Hexagonal Sc3CuGa3Ge2 from first principles

This crystal was built from Sc3CoGa3Ge2 (P-62m) by replacing Co by Cu.

Method
Structure relaxed by r2SCAN in the program VASP. Relaxed separately: PBEsol (Quantum ESPRESSO) and the machine-learned potential MACE-MPA-0.

Computing times, on virtual CPUs of a shared Intel Xeon server
Method | k-points | One run
r2SCAN (VASP) | 5×5×8 | not given
r2SCAN (GPAW) | 5×5×8 | 3.5 min on 6 CPUs
PBEsol (Quantum ESPRESSO) | 5×5×8 | not given
OFR2 (VASP) | 5×5×8 | not given
MACE-MPA-0 | n/a | under 1 s on 1 CPU
One run is the wall time to compute the 9-atom cell from scratch, at fixed geometry with those k-points, plus any analysis of its bands, orbitals and charges, which differs between methods.

The density of states is a broadened average over interpolated bands, and can be 20% or more from the value at the Fermi level itself.

Structure
The crystal is hexagonal, P-62m (No. 189), with a = 6.747 Å, c = 3.924 Å. Its sites are Sc 3f (0, 0.5994, 0); Cu 1a (0, 0, 0); Ga 3g (0, 0.2390, 1/2); Ge 2d (1/3, 2/3, 1/2).

Properties
Property | Method and value
Formation energy (eV/atom) | r2SCAN gives −0.642, PBEsol gives −0.652, MACE-MPA-0 gives −0.612
Volume per atom (Å³) | r2SCAN gives 17.19, PBEsol gives 16.75, MACE-MPA-0 gives 17.31
Bulk modulus (GPa) | MACE-MPA-0 gives 95
Density of states at E_F (states/eV per atom) | r2SCAN gives 0.44, PBEsol gives 0.48

It has no band gap in r2SCAN.

Stability
At 0 K, MACE-MPA-0 finds no imaginary vibration in a supercell of 72 atoms.